Relaxed structures from a DFT study of interstitial C in BN (F-43m)

They can include metastable forms and reference structures, such as a clean host or a free molecule. Learned potentials proposed many of the starting structures, and made any amorphous part.

A periodic cell (B64CN64, charge -1, net moment 1 μB), relaxed in DD-RSH-CAM:
129
Lattice="-7.2194 0 7.2194 0 7.2194 7.2194 -7.2194 7.2194 0" pbc="T T T"
B -1.801 1.802 0.027
B -3.605 3.606 0.029
B -5.419 5.42 0.029
B -7.223 7.224 0.027
B -3.608 1.796 1.824
B -5.418 3.607 1.825
B -1.795 3.609 1.824
B -7.229 5.417 1.824
B -3.606 5.419 1.825
B -5.416 7.23 1.824
N -2.704 2.705 2.721
N -4.512 4.513 2.721
N -6.32 6.321 2.721
N -8.122 8.123 2.718
B -5.417 1.797 3.623
B -7.228 3.608 3.623
B -3.606 3.607 3.622
B -5.418 5.418 3.622
B -1.796 5.418 3.623
B -7.224 7.225 3.624
B -3.607 7.229 3.623
B -9.019 9.02 3.624
N -4.511 2.703 4.517
N -6.322 4.513 4.517
N -2.702 4.512 4.517
N -8.13 6.321 4.519
N -4.513 6.323 4.516
N -9.923 8.115 4.519
N -6.32 8.13 4.519
N -8.114 9.925 4.519
B -7.223 1.802 5.42
B -5.419 3.606 5.418
B -7.228 5.418 5.419
B -3.605 5.42 5.418
B -9.024 7.22 5.432
B -5.418 7.229 5.419
B -10.826 9.016 5.419
B -7.219 9.025 5.432
B -9.015 10.827 5.419
B -8.998 3.614 5.468
B -10.815 5.429 5.475
B -12.631 7.246 5.468
B -3.613 8.999 5.468
B -5.428 10.816 5.475
B -7.245 12.631 5.468
N -6.326 2.699 6.306
N -8.122 4.514 6.331
N -4.512 4.513 6.305
N -6.328 6.329 6.302
N -2.698 6.327 6.306
N -11.73 8.123 6.331
N -8.122 8.123 6.33
N -4.513 8.123 6.331
N -9.915 9.917 6.302
N -8.122 11.732 6.331
N -9.916 6.328 6.359
N -6.328 9.917 6.359
B -7.247 3.614 7.198
B -9.015 5.419 7.247
B -5.43 5.431 7.191
B -10.825 7.229 7.247
B -7.22 7.22 7.234
B -3.612 7.248 7.198
B -12.631 8.998 7.198
B -9.024 9.025 7.234
B -5.418 9.016 7.247
B -10.813 10.814 7.191
B -7.229 10.826 7.247
B -8.997 12.631 7.198
N -6.389 4.506 8.031
N -4.505 6.391 8.031
N -11.738 9.856 8.033
N -9.855 11.739 8.032
N -8.12 2.707 8.135
N -9.922 4.514 8.146
N -11.73 6.323 8.146
N -8.114 6.321 8.142
N -13.538 8.123 8.135
N -9.923 8.129 8.142
N -6.32 8.116 8.142
N -2.705 8.122 8.135
N -8.129 9.924 8.142
N -4.513 9.922 8.146
N -6.322 11.732 8.146
N -8.123 13.539 8.135
B -5.439 3.587 8.818
B -3.585 5.441 8.818
B -7.198 5.399 9.035
B -9.019 7.225 9.041
B -5.398 7.2 9.035
B -14.428 9.036 9.043
B -10.845 9.045 9.035
B -7.224 9.02 9.041
B -9.045 10.846 9.035
B -9.035 14.429 9.043
N -11.734 11.736 9.251
N -8.113 4.513 9.941
N -9.923 6.321 9.941
N -11.731 8.132 9.941
N -8.121 8.123 9.944
N -4.512 8.114 9.941
N -6.32 9.924 9.941
N -13.506 9.958 9.924
N -8.131 11.732 9.941
N -9.957 13.507 9.924
N -6.298 6.3 9.957
N -9.944 9.945 9.957
C -11.731 11.731 10.551
B -7.211 7.213 10.84
B -9.031 9.032 10.84
B -12.617 9.044 10.852
B -14.419 10.847 10.851
B -9.043 12.618 10.851
B -10.846 14.421 10.852
B -10.769 10.771 11.065
B -12.692 12.692 11.066
N -8.121 6.32 11.747
N -9.924 8.123 11.747
N -6.319 8.122 11.748
N -8.122 9.926 11.747
N -11.726 9.857 11.849
N -13.607 11.737 11.849
N -9.856 11.727 11.849
N -11.737 13.608 11.849
B -9.02 7.223 12.639
N -8.122 8.123 13.551
N -9.917 9.918 13.576
N -11.731 11.732 13.576
N -13.545 13.546 13.576

A periodic cell (B64CN64, charge -2), relaxed in DD-RSH-CAM:
129
Lattice="-7.2194 0 7.2194 0 7.2194 7.2194 -7.2194 7.2194 0" pbc="T T T"
B -0.029 1.689 1.708
B -5.407 3.621 1.812
B -1.866 3.607 1.767
B -7.211 5.419 1.809
N -2.73 2.697 2.702
N -4.507 4.521 2.716
N -6.31 6.319 2.713
N -8.147 8.075 2.687
B -0.227 3.349 3.382
B -5.402 1.818 3.629
B -7.21 3.62 3.626
B -3.61 3.612 3.622
B -9.008 5.427 3.626
B -5.411 5.421 3.624
B -1.824 5.403 3.608
B -7.221 7.216 3.614
B -10.77 7.273 3.63
B -9.039 9.002 3.61
B -5.46 9.011 3.581
N -4.503 2.718 4.53
N -6.309 4.519 4.53
N -2.717 4.515 4.525
N -8.106 6.323 4.53
N -4.514 6.321 4.524
N -9.895 8.145 4.521
N -6.319 8.113 4.523
N -8.166 9.887 4.509
B -7.205 1.818 5.437
B -9.01 3.624 5.436
B -5.407 3.617 5.449
B -7.207 5.42 5.444
B -3.616 5.413 5.438
B -8.995 7.24 5.435
B -5.417 7.222 5.432
B -12.588 7.263 5.447
B -10.803 9.042 5.438
B -7.203 9.043 5.412
B -9.012 10.835 5.415
B -10.777 5.457 5.452
N -6.304 2.721 6.345
N -8.104 4.52 6.345
N -4.516 4.513 6.348
N -9.883 6.343 6.345
N -6.31 6.316 6.347
N -2.709 6.319 6.32
N -11.7 8.141 6.33
N -8.097 8.137 6.331
N -4.514 8.13 6.319
N -9.896 9.94 6.317
N -6.302 9.948 6.323
N -8.113 11.743 6.318
B -10.809 3.63 7.234
B -12.605 5.439 7.238
B -9.004 5.43 7.244
B -14.415 7.214 7.211
B -10.8 7.245 7.241
B -7.209 7.229 7.243
B -3.614 7.221 7.225
B -9.009 9.037 7.232
B -5.416 9.041 7.219
B -7.207 10.846 7.212
B -9.017 12.625 7.22
B -7.203 3.61 7.276
B -5.418 5.398 7.287
B -12.585 9.048 7.254
B -10.835 10.802 7.259
N -8.151 2.682 8.092
N -9.938 4.519 8.112
N -11.712 6.333 8.138
N -8.117 6.338 8.149
N -4.506 6.327 8.14
N -13.53 8.077 8.078
N -9.894 8.125 8.139
N -6.307 8.141 8.131
N -2.714 8.118 8.118
N -11.657 9.875 8.087
N -8.108 9.942 8.131
N -4.509 9.937 8.125
N -9.911 11.736 8.128
N -6.302 11.745 8.127
N -8.113 13.529 8.116
N -6.348 4.536 8.206
B -10.822 5.429 9.033
B -12.625 7.226 9.024
B -9.015 7.236 9.04
B -5.413 7.238 9.044
B -7.214 9.039 9.036
B -3.617 9.026 9.026
B -10.836 9.055 9.012
B -9.02 10.839 9.035
B -10.802 12.639 9.04
B -9.026 14.42 9.023
B -7.244 5.421 9.072
B -12.918 11.07 9.56
N -13.654 9.673 9.798
N -8.277 4.486 9.856
N -9.932 6.332 9.937
N -11.73 8.122 9.928
N -8.114 8.144 9.941
N -4.498 8.142 9.937
N -9.914 9.946 9.939
N -6.307 9.94 9.938
N -8.108 11.74 9.938
N -9.901 13.551 9.933
N -6.296 6.381 9.954
N -11.63 11.83 9.985
B -10.833 7.234 10.831
B -7.205 7.235 10.846
B -9.023 9.043 10.835
B -10.816 10.865 10.85
N -13.579 11.303 10.817
B -12.474 12.831 10.931
N -8.128 6.332 11.726
N -9.928 8.133 11.731
N -11.727 9.946 11.73
N -8.11 9.941 11.747
N -6.3 8.145 11.753
N -9.895 11.753 11.761
N -11.601 13.674 11.78
C -13.285 11.994 11.907
B -9.025 7.222 12.625
B -10.838 9.043 12.62
B -7.182 5.484 12.663
B -12.545 10.904 12.709
N -8.12 8.121 13.528
N -9.926 9.933 13.532
N -11.653 11.764 13.606
N -13.507 13.582 13.574
B -9.034 9.021 14.422

A periodic cell (B64CN64, charge +4), relaxed in DD-RSH-CAM:
129
Lattice="-7.2194 0 7.2194 0 7.2194 7.2194 -7.2194 7.2194 0" pbc="T T T"
B -1.805 1.805 0.018
B -0.134 0.136 0.135
B -3.475 3.475 0.136
B -5.414 5.416 0.165
B -1.807 0.014 1.809
B -3.596 1.803 1.81
B -0.014 1.806 1.809
B -5.41 3.609 1.832
B -1.804 3.596 1.809
B -7.222 5.42 1.833
B -3.608 5.412 1.833
B -5.418 7.223 1.833
N -2.706 2.706 2.707
N -4.511 4.512 2.711
N -6.318 6.319 2.711
N -8.124 8.124 2.707
B -3.492 0.119 3.492
B -0.126 3.484 3.483
B -5.412 1.833 3.608
B -1.806 1.805 3.6
B -7.215 3.616 3.615
B -3.615 3.616 3.617
B -8.997 5.419 3.608
B -5.414 5.416 3.622
B -1.832 5.413 3.608
B -7.214 7.215 3.617
B -3.615 7.216 3.615
B -5.418 8.998 3.608
N -4.511 2.712 4.51
N -6.316 4.513 4.511
N -2.711 4.512 4.51
N -8.117 6.319 4.51
N -4.512 6.318 4.512
N -9.93 8.12 4.506
N -6.318 8.119 4.51
N -8.119 9.931 4.506
B -5.419 0.172 5.417
B -7.223 1.834 5.42
B -3.607 1.832 5.412
B -8.996 3.607 5.42
B -5.415 3.622 5.416
B -1.831 3.608 5.412
B -10.659 5.412 5.417
B -7.208 5.416 5.416
B -3.621 5.416 5.416
B -0.167 5.42 5.416
B -8.998 7.223 5.412
B -5.414 7.209 5.416
B -1.833 7.224 5.42
B -7.222 8.999 5.412
B -3.607 8.997 5.42
B -5.411 10.663 5.416
N -6.319 2.713 6.318
N -8.118 4.512 6.317
N -4.513 4.514 6.316
N -9.906 6.32 6.32
N -6.316 6.318 6.316
N -2.711 6.32 6.318
N -11.729 8.144 6.32
N -8.122 8.123 6.311
N -4.51 8.119 6.318
N -9.926 9.928 6.311
N -6.319 9.908 6.319
N -8.141 11.731 6.319
B -5.419 1.833 7.223
B -7.214 3.617 7.215
B -3.614 3.615 7.216
B -8.997 5.411 7.224
B -5.415 5.416 7.209
B -1.831 5.42 7.223
B -10.821 7.229 7.229
B -7.215 7.216 7.216
B -3.615 7.215 7.216
B -9.024 9.026 7.219
B -5.41 8.999 7.223
B -7.227 10.822 7.228
N -8.123 2.707 8.124
N -9.929 4.506 8.119
N -6.319 4.512 8.117
N -11.728 6.321 8.14
N -8.122 6.313 8.121
N -4.511 6.319 8.117
N -13.543 8.121 8.119
N -9.928 8.121 8.118
N -6.312 8.124 8.12
N -2.706 8.124 8.124
N -11.737 9.927 8.121
N -8.119 9.93 8.118
N -4.506 9.93 8.119
N -9.926 11.737 8.121
N -6.32 11.73 8.139
N -8.119 13.544 8.119
B -5.418 3.608 8.997
B -7.223 5.412 8.998
B -3.606 5.419 8.998
B -9.025 7.219 9.025
B -5.411 7.224 8.998
B -10.83 9.025 9.025
B -7.218 9.026 9.025
B -9.023 10.831 9.024
N -8.119 4.508 9.929
N -9.926 6.313 9.925
N -6.321 6.322 9.904
N -11.736 8.123 9.925
N -8.12 8.121 9.927
N -4.508 8.12 9.929
N -13.542 9.93 9.928
N -9.928 9.93 9.927
N -6.312 9.928 9.925
N -11.727 11.728 9.904
N -8.122 11.738 9.925
N -9.93 13.542 9.929
B -5.415 5.415 10.656
B -7.229 7.23 10.821
B -9.024 9.025 10.831
B -10.819 10.82 10.821
N -8.142 6.323 11.727
N -9.927 8.123 11.735
N -6.322 8.143 11.727
N -11.727 9.908 11.727
N -8.122 9.927 11.735
N -9.906 11.727 11.727
N -13.456 11.813 11.808
N -11.805 13.463 11.803
C -12.632 12.637 12.623
N -11.813 11.818 13.449
N -13.452 13.455 13.45
N -8.12 8.12 13.542
N -9.929 9.929 13.542

A periodic cell (B64CN64, charge +3, net moment 1 μB), relaxed in DD-RSH-CAM:
129
Lattice="-7.2194 0 7.2194 0 7.2194 7.2194 -7.2194 7.2194 0" pbc="T T T"
B -1.803 1.808 0.015
B -0.087 0.071 0.087
B -3.543 3.528 0.084
B -5.397 5.44 0.238
B -1.81 0.013 1.812
B -3.599 1.801 1.812
B -0.013 1.808 1.805
B -5.406 3.599 1.84
B -1.804 3.599 1.805
B -7.231 5.425 1.841
B -3.596 5.41 1.835
B -5.421 7.234 1.835
N -2.704 2.711 2.704
N -4.509 4.512 2.712
N -6.318 6.322 2.712
N -8.119 8.127 2.704
B -0.085 3.526 3.543
B -3.574 0.037 3.575
B -5.403 1.822 3.599
B -1.81 1.801 3.601
B -7.215 3.615 3.616
B -3.612 3.61 3.613
B -9.009 5.427 3.599
B -5.415 5.415 3.622
B -1.834 5.41 3.597
B -7.22 7.218 3.614
B -3.614 7.216 3.615
B -5.42 8.996 3.596
N -4.508 2.713 4.507
N -6.316 4.515 4.511
N -2.712 4.513 4.508
N -8.118 6.322 4.507
N -4.513 6.318 4.511
N -9.912 8.137 4.502
N -6.317 8.118 4.508
N -8.12 9.929 4.513
B -5.347 0.082 5.347
B -10.747 5.482 5.347
B -7.209 1.82 5.414
B -3.598 1.822 5.405
B -9.011 3.62 5.414
B -5.412 3.617 5.413
B -1.838 3.6 5.408
B -7.213 5.419 5.413
B -3.62 5.416 5.416
B -0.235 5.44 5.394
B -9.009 7.232 5.405
B -5.415 7.21 5.416
B -1.834 7.234 5.422
B -7.23 8.991 5.408
B -3.595 8.995 5.421
B -5.39 10.592 5.394
N -6.314 2.711 6.314
N -8.119 4.515 6.313
N -4.512 4.515 6.314
N -9.915 6.328 6.307
N -6.315 6.318 6.314
N -2.713 6.322 6.317
N -11.721 8.134 6.307
N -8.12 8.122 6.312
N -4.508 8.117 6.317
N -9.928 9.93 6.312
N -6.313 9.894 6.313
N -8.155 11.736 6.313
B -5.413 1.819 7.21
B -7.214 3.617 7.214
B -3.615 3.616 7.216
B -9.011 5.417 7.21
B -5.412 5.418 7.214
B -1.838 5.425 7.232
B -10.81 7.24 7.208
B -7.215 7.215 7.216
B -3.612 7.218 7.222
B -9.02 9.029 7.212
B -5.406 8.991 7.233
B -7.221 10.829 7.222
N -8.12 2.71 8.12
N -9.934 4.512 8.115
N -6.315 4.515 8.118
N -8.121 6.314 8.119
N -4.508 6.322 8.117
N -13.538 8.116 8.116
N -9.921 8.128 8.116
N -6.313 8.122 8.119
N -2.704 8.127 8.118
N -11.736 9.928 8.119
N -8.112 9.937 8.111
N -4.513 9.929 8.12
N -9.927 11.737 8.119
N -8.121 13.537 8.12
N -11.712 6.337 8.153
N -6.315 11.736 8.154
B -5.413 3.621 9.011
B -7.21 5.417 9.011
B -3.598 5.427 9.01
B -9.018 7.222 9.019
B -5.403 7.232 9.01
B -10.827 9.031 9.018
B -7.212 9.029 9.021
B -9.02 10.838 9.021
N -8.115 4.512 9.933
N -9.924 6.317 9.923
N -6.309 6.328 9.914
N -11.732 8.125 9.923
N -8.118 8.128 9.92
N -4.502 8.138 9.912
N -13.538 9.934 9.933
N -9.922 9.932 9.92
N -6.313 9.93 9.927
N -11.721 11.741 9.914
N -8.12 11.737 9.926
N -9.912 13.548 9.912
B -5.346 5.485 10.748
B -7.207 7.24 10.81
B -9.018 9.032 10.828
B -10.809 10.842 10.809
N -8.154 6.338 11.711
N -9.924 8.125 11.731
N -6.309 8.134 11.72
N -11.711 9.895 11.71
N -8.12 9.929 11.734
N -9.915 11.74 11.719
N -11.682 13.587 11.681
N -13.454 11.816 11.767
C -12.994 12.27 12.997
N -8.116 8.116 13.536
N -9.934 9.933 13.536
N -11.763 11.812 13.453
N -13.453 13.501 13.455

A periodic cell (B64CN64, charge +1, atomic moments summing to 0.8 μB), relaxed in r2SCAN:
129
Lattice="-7.2194 0 7.2194 0 7.2194 7.2194 -7.2194 7.2194 0" pbc="T T T"
B -1.853 3.637 1.817
B -3.588 5.386 1.816
B -0.221 1.902 1.909
N -2.739 2.714 2.714
N -4.524 4.511 2.709
N -6.317 6.34 2.683
N -8.213 8.117 2.761
B -1.855 1.813 3.641
B -3.629 3.614 3.616
B -0.019 3.615 3.618
B -5.42 5.41 3.616
B -1.813 5.411 3.616
B -7.237 7.228 3.619
B -3.588 7.212 3.641
B -5.43 9.016 3.615
N -4.524 2.709 4.511
N -6.327 4.512 4.511
N -2.722 4.512 4.512
N -8.129 6.313 4.506
N -4.525 6.315 4.513
N -9.941 8.119 4.511
N -6.333 8.121 4.508
N -8.139 9.929 4.513
B -3.588 1.812 5.387
B -5.42 3.615 5.411
B -1.813 3.614 5.414
B -7.229 5.413 5.415
B -3.63 5.41 5.413
B -0.019 5.409 5.412
B -9.027 7.218 5.412
B -5.431 7.217 5.417
B -1.854 7.212 5.388
B -7.233 9.027 5.417
B -3.638 9.026 5.411
B -5.434 10.83 5.415
N -6.314 2.684 6.339
N -8.128 4.505 6.314
N -4.525 4.513 6.315
N -9.92 6.308 6.309
N -6.331 6.315 6.315
N -2.739 6.31 6.311
N -11.671 8.124 6.263
N -8.13 8.121 6.313
N -4.534 8.123 6.313
N -9.923 9.934 6.31
N -6.332 9.928 6.315
N -8.138 11.731 6.316
B -0.225 7.12 7.125
B -12.431 9.116 7.13
B -7.234 3.616 7.229
B -3.588 3.639 7.216
B -9.026 5.41 7.219
B -5.431 5.415 7.219
B -1.854 5.385 7.215
B -10.79 7.206 7.206
B -7.23 7.219 7.221
B -3.64 7.215 7.217
B -9.023 9.028 7.217
B -5.434 9.025 7.221
B -1.877 9.039 7.205
B -7.233 10.828 7.218
B -3.638 10.834 7.218
B -5.431 12.63 7.228
N -8.21 2.758 8.115
N -9.94 4.511 8.118
N -6.332 4.508 8.121
N -11.672 6.264 8.124
N -8.13 6.313 8.121
N -4.533 6.313 8.122
C -14.143 8.121 8.124
N -12.913 8.122 8.117
N -9.922 8.121 8.121
N -6.332 8.122 8.122
N -2.742 8.122 8.122
N -8.13 9.93 8.122
N -4.534 9.93 8.121
N -11.671 9.98 8.117
N -9.941 11.732 8.123
N -6.333 11.736 8.122
N -8.214 13.483 8.127
B -5.429 3.612 9.017
B -7.233 5.415 9.029
B -3.637 5.408 9.027
B -9.023 7.216 9.03
B -5.434 7.218 9.026
B -1.876 7.204 9.041
B -10.791 9.038 9.039
B -7.23 9.025 9.026
B -3.641 9.028 9.03
B -9.027 10.834 9.027
B -5.431 10.828 9.028
B -7.237 12.628 9.016
B -12.437 7.129 9.118
N -8.138 4.513 9.929
N -9.923 6.31 9.934
N -6.332 6.315 9.929
N -8.13 8.122 9.93
N -4.534 8.121 9.93
N -13.569 9.913 9.914
N -9.921 9.934 9.934
N -6.331 9.928 9.928
N -11.754 11.724 9.928
N -8.129 11.738 9.929
N -9.965 13.527 9.935
N -11.672 8.117 9.98
B -5.434 5.412 10.832
B -7.233 7.217 10.831
B -3.637 7.217 10.836
B -9.027 9.026 10.835
B -5.43 9.026 10.831
B -10.844 10.83 10.831
B -7.23 10.83 10.831
B -9.041 12.632 10.832
N -8.138 6.315 11.731
N -9.94 8.124 11.732
N -6.332 8.122 11.736
N -11.754 9.928 11.725
N -8.129 9.93 11.737
N -13.555 11.732 11.732
N -9.942 11.731 11.731
N -11.754 13.534 11.738
B -5.43 7.227 12.633
B -7.236 9.016 12.629
B -9.041 10.83 12.634
B -10.844 12.633 12.634
N -8.211 8.129 13.484
N -9.965 9.936 13.527
N -11.754 11.738 13.535
N -13.57 13.55 13.55

A periodic cell (B64CN64, charge -1, atomic moments summing to 0.6 μB), relaxed in r2SCAN:
129
Lattice="-7.2194 0 7.2194 0 7.2194 7.2194 -7.2194 7.2194 0" pbc="T T T"
B -3.584 3.611 0.053
B -5.4 5.429 0.061
B -7.217 7.245 0.053
B -3.605 1.8 1.832
B -5.41 3.604 1.834
B -1.832 3.611 1.783
B -7.224 5.419 1.834
B -3.6 5.418 1.833
B -9.029 7.222 1.832
B -5.411 7.228 1.833
B -7.217 8.996 1.783
N -2.706 2.705 2.721
N -4.507 4.512 2.731
N -6.316 6.321 2.731
N -8.124 8.122 2.721
B -5.413 1.794 3.629
B -7.223 3.606 3.63
B -3.6 3.607 3.629
B -9.034 5.416 3.629
B -5.411 5.417 3.63
B -1.783 5.398 3.621
B -7.221 7.228 3.629
B -3.605 7.223 3.627
B -9.013 9.034 3.629
B -5.431 9.045 3.621
N -4.509 2.704 4.526
N -6.317 4.511 4.526
N -2.698 4.511 4.527
N -8.125 6.319 4.526
N -4.509 6.319 4.526
N -9.927 8.121 4.523
N -6.317 8.13 4.527
N -8.091 9.956 4.51
B -7.222 1.795 5.428
B -9.033 3.606 5.428
B -5.411 3.606 5.427
B -7.223 5.417 5.427
B -3.601 5.416 5.428
B -9.029 7.223 5.428
B -5.412 7.228 5.428
B -1.797 7.211 5.424
B -10.824 9.019 5.428
B -7.203 9.043 5.437
B -3.618 9.032 5.424
B -9.005 10.845 5.436
B -7.278 12.69 5.649
B -5.358 10.773 5.65
N -6.316 2.702 6.322
N -8.127 4.512 6.322
N -4.507 4.511 6.322
N -9.935 6.319 6.323
N -6.318 6.321 6.322
N -2.707 6.318 6.332
N -11.728 8.113 6.323
N -8.126 8.129 6.324
N -4.51 8.121 6.332
N -9.919 9.923 6.323
N -6.314 9.855 6.434
N -8.193 11.734 6.434
B -7.224 3.604 7.223
B -9.034 5.417 7.223
B -5.41 5.418 7.224
B -10.829 7.219 7.236
B -7.223 7.228 7.224
B -3.606 7.222 7.224
B -12.63 9.014 7.223
B -9.024 9.024 7.236
B -1.809 9.02 7.224
B -10.819 10.825 7.223
B -5.417 8.997 7.272
B -7.234 10.813 7.28
B -9.05 12.63 7.272
N -8.132 2.697 8.11
N -9.927 4.513 8.136
N -6.317 4.511 8.112
N -8.134 6.328 8.107
N -4.503 6.326 8.111
N -13.535 8.121 8.135
N -9.927 8.121 8.135
N -6.319 8.121 8.136
N -2.708 8.121 8.136
N -11.72 9.914 8.106
N -9.927 11.729 8.135
N -11.72 6.327 8.164
N -8.133 9.915 8.164
N -4.503 9.916 8.162
N -6.317 11.731 8.16
N -8.131 13.545 8.162
B -7.236 5.43 8.996
B -9.025 7.219 9.039
B -5.417 7.246 9.003
B -10.829 9.023 9.039
B -12.617 10.811 8.995
B -10.802 12.631 9.002
B -7.223 9.014 9.052
B -9.034 10.825 9.052
N -8.194 4.506 9.837
N -6.312 6.389 9.838
N -13.542 9.852 9.836
N -11.659 11.736 9.836
N -9.919 6.319 9.948
N -11.728 8.128 9.947
N -8.126 8.114 9.947
N -4.51 8.12 9.94
N -9.934 9.922 9.948
N -9.928 13.537 9.94
N -6.318 9.921 9.95
N -8.127 11.73 9.95
B -7.245 3.583 10.625
B -5.389 5.438 10.625
B -7.204 7.197 10.84
B -9.029 9.019 10.847
B -10.851 10.844 10.841
B -10.84 14.427 10.848
N -13.534 11.727 11.056
N -9.927 8.121 11.748
N -6.317 8.112 11.746
N -8.125 9.923 11.745
N -9.936 11.73 11.746
N -11.762 13.505 11.73
N -8.103 6.297 11.761
N -11.751 9.945 11.762
C -13.537 11.732 12.363
B -10.849 12.616 12.656
B -12.651 14.419 12.656
N -8.124 8.121 13.552
N -9.928 9.924 13.551
N -11.661 11.727 13.653
N -13.54 13.607 13.653
